Relaxed structures: Sr2H3NO6

In Sr2H3NO6, a fraction x of the Sr atoms was replaced by Ba. Every composition used one cell of 12 atoms with 2 of these sites, and the atoms and the lattice relaxed.

Sr2H3NO6 (P-62m), relaxed in PBEsol (VASP):
{"group": "P-62m", "cell": {"a": 6.573, "c": 3.529}, "sites": [["H", "3f", 0, 0.3058, 0], ["N", "1b", 0, 0, 0.5], ["O", "3f", 0, 0.4546, 0], ["O", "3g", 0, 0.808, 0.5], ["Sr", "2d", "1/3", "2/3", 0.5]]}

Sr2H3NO6 (P-62m), relaxed in PBE+D3(BJ) (Quantum ESPRESSO):
{"group": "P-62m", "cell": {"a": 6.627, "c": 3.555}, "sites": [["H", "3f", 0, 0.3069, 0], ["N", "1b", 0, 0, 0.5], ["O", "3f", 0, 0.455, 0], ["O", "3g", 0, 0.8094, 0.5], ["Sr", "2d", "1/3", "2/3", 0.5]]}

Sr2H3NO6 (P-62m), relaxed in PW91 (SIESTA):
{"group": "P-62m", "cell": {"a": 6.668, "c": 3.584}, "sites": [["H", "3f", 0, 0.309, 0], ["N", "1b", 0, 0, 0.5], ["O", "3f", 0, 0.4569, 0], ["O", "3g", 0, 0.8077, 0.5], ["Sr", "2d", "1/3", "2/3", 0.5]]}

BaSrH3NO6 (P-6), relaxed in PBEsol (VASP):
{"group": "P-6", "cell": {"a": 6.747, "c": 3.629}, "sites": [["Ba", "1f", "2/3", "1/3", 0.5], ["H", "3j", 0.025, 0.3198, 0], ["N", "1b", 0, 0, 0.5], ["O", "3j", 0.0169, 0.4608, 0], ["O", "3k", 0.0078, 0.8169, 0.5], ["Sr", "1d", "1/3", "2/3", 0.5]]}

BaSrH3NO6 (P-6), relaxed in PBE+D3(BJ) (Quantum ESPRESSO):
{"group": "P-6", "cell": {"a": 6.819, "c": 3.668}, "sites": [["Ba", "1f", "2/3", "1/3", 0.5], ["H", "3j", 0.0256, 0.3213, 0], ["N", "1b", 0, 0, 0.5], ["O", "3j", 0.0184, 0.4617, 0], ["O", "3k", 0.0077, 0.8186, 0.5], ["Sr", "1d", "1/3", "2/3", 0.5]]}

BaSrH3NO6 (P-6), relaxed in r2SCAN (VASP):
{"group": "P-6", "cell": {"a": 6.783, "c": 3.661}, "sites": [["Ba", "1f", "2/3", "1/3", 0.5], ["H", "3j", 0.0248, 0.3207, 0], ["N", "1b", 0, 0, 0.5], ["O", "3j", 0.0178, 0.4599, 0], ["O", "3k", 0.0074, 0.818, 0.5], ["Sr", "1d", "1/3", "2/3", 0.5]]}

BaSrH3NO6 (P-6), relaxed in PW91 (SIESTA):
{"group": "P-6", "cell": {"a": 6.854, "c": 3.689}, "sites": [["Ba", "1f", "2/3", "1/3", 0.5], ["H", "3j", 0.0249, 0.3231, 0], ["N", "1b", 0, 0, 0.5], ["O", "3j", 0.0173, 0.4632, 0], ["O", "3k", 0.0073, 0.8164, 0.5], ["Sr", "1d", "1/3", "2/3", 0.5]]}

Ba2H3NO6 (P-62m), relaxed in PBE+D3(BJ) (Quantum ESPRESSO):
{"group": "P-62m", "cell": {"a": 6.976, "c": 3.812}, "sites": [["Ba", "2d", "1/3", "2/3", 0.5], ["H", "3f", 0, 0.3078, 0], ["N", "1b", 0, 0, 0.5], ["O", "3f", 0, 0.4487, 0], ["O", "3g", 0, 0.8187, 0.5]]}
